Relaxed structures: SnSi3O8

In SnSi3O8, a fraction x of the Si atoms was replaced by Ge. Every composition used one cell of 12 atoms with 3 of these sites, and the atoms and the lattice relaxed.

SnGe3O8 (Pmmm), relaxed in PBEsol (VASP):
{"group": "Pmmm", "cell": {"a": 2.974, "b": 6.377, "c": 6.423}, "sites": [["Ge", "1a", 0, 0, 0], ["Ge", "1d", 0.5, 0, 0.5], ["Ge", "1f", 0.5, 0.5, 0], ["O", "2o", 0.5, 0.1925, 0], ["O", "2p", 0.5, 0.2903, 0.5], ["O", "2q", 0, 0, 0.3064], ["O", "2r", 0, 0.5, 0.1827], ["Sn", "1g", 0, 0.5, 0.5]]}
